Pt2CuAl4 (C2/m)

This crystal was derived from Ni2CuAl4 (C2/m; itself made from Al by substitution) by replacing Ni by Pt.

Our DFT code relaxed the cell in r2SCAN, with our DFT code's soft PAW datasets, plane waves to 500 eV, Gaussian smearing of 0.1 eV. A copy was also relaxed with the hybrid HSE06 (our DFT code), PBEsol (our DFT code) and the machine-learned potential PET-OMat-S.

Computing times, on virtual CPUs of a shared AMD EPYC server
Method | k-points | One run
r2SCAN (our DFT code) | 15×15×6 | 2.8 min on 1 CPU
PBEsol (our DFT code) | 15×15×6 | 2.5 min on 1 CPU
r2SCAN (our DFT code, second run) | 15×15×6 | 88 s on 1 CPU
MS-B86bl (VASP) | 15×15×6 | not given
HSEsol (our DFT code) | 12×12×5 | 63 s on 8 CPUs
HSE06 (our DFT code) | 12×12×5 | 67 s on 8 CPUs
PET-OMat-S | n/a | under 1 s on 1 CPU
One run is the wall time to compute the 7-atom cell from scratch, at fixed geometry with those k-points, plus any analysis of its bands, orbitals and charges, which differs between methods.

The cell's proportions changed by 72% as it relaxed. HSE06 tends to make a metal's bands too wide and its moments too large, so a GGA is often nearer to measurement. The density of states is a broadened average over interpolated bands, and can be 20% or more from the value at the Fermi level itself.

data_Pt2CuAl4
_symmetry_space_group_name_H-M 'C2/m'
_symmetry_Int_Tables_number 12
_cell_length_a 8.825
_cell_length_b 3.812
_cell_length_c 6.087
_cell_angle_alpha 90
_cell_angle_beta 99.66
_cell_angle_gamma 90
loop_
_atom_site_label
_atom_site_fract_x
_atom_site_fract_y
_atom_site_fract_z
Al1 0.8615 0 0.077
Al2 0.5755 0 0.2558
Pt1 0.285 0 0.3218
Cu1 0 0 0.5

Property | r2SCAN | HSE06 | PBEsol | PET-OMat-S
Formation energy (eV/atom) | −0.652 | −0.721 | −0.614 | −0.625
Volume per atom (Å³) | 14.42 | 14.53 | 14.36 | 14.84
Bulk modulus (GPa) | 144 | n/a | 141 | 115
Density of states at E_F (states/eV per atom) | 0.28 | 0.24 | 0.30 | n/a
Shear modulus (GPa) | 52 | n/a | 48 | 40
Debye temperature from elasticity (K) | 326 | n/a | 314 | 287
Highest phonon at Γ (cm⁻¹) | n/a | n/a | 360 | 341

It has no band gap in r2SCAN. It has none in HSEsol or HSE06 either. The force field EAM has no result, as it relaxes the parent to another structure.

At 0 K, PBEsol finds no imaginary vibration at the zone centre.